Relaxed structures: WVS4

In WVS4, every V atom was replaced by Nb, Mo or Hf. Each began in the structure of WVS4, and the atoms and the lattice relaxed within its symmetry.

WHfS4 (P-6m2), relaxed in PBE+D3(BJ) (GPAW):
{"group": "P-6m2", "cell": {"a": 3.324, "c": 12.082}, "sites": [["Hf", "1b", 0, 0, 0.5], ["S", "2g", 0, 0, 0.1255], ["S", "2i", "2/3", "1/3", 0.3659], ["W", "1e", "2/3", "1/3", 0]]}

WHfS4 (P-6m2), held on the lattice of WVS4, relaxed in PBE+D3(BJ) (GPAW):
{"group": "P-6m2", "cell": {"a": 3.149, "c": 11.851}, "sites": [["Hf", "1b", 0, 0, 0.5], ["S", "2g", 0, 0, 0.1323], ["S", "2i", "2/3", "1/3", 0.3592], ["W", "1e", "2/3", "1/3", 0]]}
